Relaxed structures: HgZnSSe

Films of HgZnSSe with (11-20) faces were cut to different thicknesses. Each has the bulk's composition, and bare surfaces. Indices refer to the conventional cell of the ordered crystal (R3m). The in-plane lattice was held at the bulk's, and all atoms relaxed.

The (11-20) surface of HgZnSSe (R3m), 4.1 Å film, relaxed in PBE (GPAW):
8
Lattice="7.1825 0.0021 0 -2.391 6.7647 0 0 0 15.0734" pbc="T T F"
S 5.682 0.904 6.292
Se 1.148 4.4 6.354
Hg -1.063 3.241 7.185
Zn 1.423 6.679 7.179
Zn 2.619 3.296 7.894
Hg -2.258 6.623 7.888
Se 2.343 1.018 8.719
S 4.486 4.287 8.781

The (11-20) surface of HgZnSSe (R3m), 6.2 Å film, relaxed in PBE (GPAW):
12
Lattice="7.1825 0.0021 0 -2.391 6.7647 0 0 0 17.1468" pbc="T T F"
S 5.783 0.785 6.318
Se 1.324 4.346 6.408
Hg -0.96 3.191 6.823
Zn 1.386 6.696 6.981
Hg 6.882 0.04 8.573
Se 2.286 1.022 8.573
Zn 2.323 3.583 8.573
S 4.586 4.227 8.573
Zn 1.386 6.696 10.166
Hg -0.96 3.191 10.324
Se 1.324 4.346 10.738
S 5.783 0.785 10.829

The (11-20) surface of HgZnSSe (R3m), 8.3 Å film, relaxed in PBE (GPAW):
16
Lattice="7.1825 0.0021 0 -2.391 6.7647 0 0 0 19.2201" pbc="T T F"
S 5.762 0.841 6.235
Se 1.292 4.322 6.402
Hg -0.997 3.21 7.005
Zn 1.462 6.653 7.06
Hg 4.7 6.734 8.214
Zn 2.372 3.498 8.448
Se 2.382 0.97 8.65
S 4.59 4.222 8.707
S 5.786 0.839 10.513
Se 1.186 4.353 10.57
Zn 3.567 0.116 10.772
Hg 5.896 3.351 11.006
Zn 2.658 3.271 12.16
Hg -2.193 6.593 12.215
Se 2.487 0.94 12.818
S 4.566 4.224 12.985
